Computed properties of ZrAuGe2 (P4/mmm)

ZrAuGe2 was built from ZrAuGa2 (P4/mmm) by replacing Ga by Ge.

Our DFT code relaxed the cell in r2SCAN, with our DFT code's soft PAW datasets, plane waves to 500 eV, Gaussian smearing of 0.1 eV. A copy was also relaxed with the hybrid HSE06 (our DFT code).

Computing times, on virtual CPUs of a shared AMD EPYC server
Method | k-points | One run
r2SCAN (our DFT code) | 9×9×9 | 32 s on 1 CPU
OFR2 (VASP) | 9×9×9 | not given
LAK (VASP) | 9×9×9 | not given
HSE06 (our DFT code) | 7×7×7 | 46 s on 2 CPUs
One run is the wall time to compute the 4-atom cell from scratch, at fixed geometry with those k-points, plus any analysis of its bands, orbitals and charges, which differs between methods.

The plasma energy is the unscreened one, from the bands' slopes on the Fermi surface, which was sampled on a fine grid of its own, and not on the k-mesh. It is not the plasmon's energy, which is shifted by transitions between bands. Among metals that have been measured, Drude fits to optical data mostly come within 10% of such values for simple and noble metals. They are up to about 40% lower for transition metals and their compounds, and lower still for strongly correlated ones. The mean over directions is a root mean square. Spin-orbit coupling can matter with Au: in tests on metals with 5d elements, it lowered the plasma energy by 5% typically and 17% at most. The product ρλ of resistivity and mean free path follows from the Fermi surface alone, which was sampled on a fine grid of its own, and not on the k-mesh. It assumes one mean free path λ for all electrons, and gives neither ρ nor λ by itself. The smaller it is, the less resistivity a thin film's or wire's surfaces add. As a guide to real films it is rough: among metals that have been measured, fits to resistivity against thickness match it for some, and are larger for most, at times tenfold. The mean over directions is a harmonic one. Spin-orbit coupling can matter with Au: in tests on W and Pt, it raised ρλ by 10 to 25%. HSE06 tends to make a metal's bands too wide and its moments too large, so a GGA is often nearer to measurement.

Method | Formation energy (eV/atom) | Volume per atom (Å³) | Drude plasma energy (mean over directions), in eV | Resistivity times mean free path, ρλ (mean over directions), in 10⁻¹⁶ Ω m²
r2SCAN | −0.357 | 17.89 | 6.19 | 11.9
HSE06 | −0.391 | 17.77 | n/a | n/a

It has no band gap in r2SCAN, and the states at the Fermi level are mainly Zr d and Ge p. It has none in HSE06 either. LAK in the program VASP disagrees on the formation energy, giving −0.223 eV/atom.

At 0 K, PBEsol in our DFT code finds an imaginary vibration in a supercell of 108 atoms, which may only come from too few k-points, though PBEsol in the program Quantum ESPRESSO finds no imaginary vibration at the zone centre.

The crystal is tetragonal, P4/mmm (No. 123), with a = 4.350 Å, c = 3.782 Å. Its sites are Ge 2e (0, 1/2, 1/2); Zr 1a (0, 0, 0); Au 1c (1/2, 1/2, 0).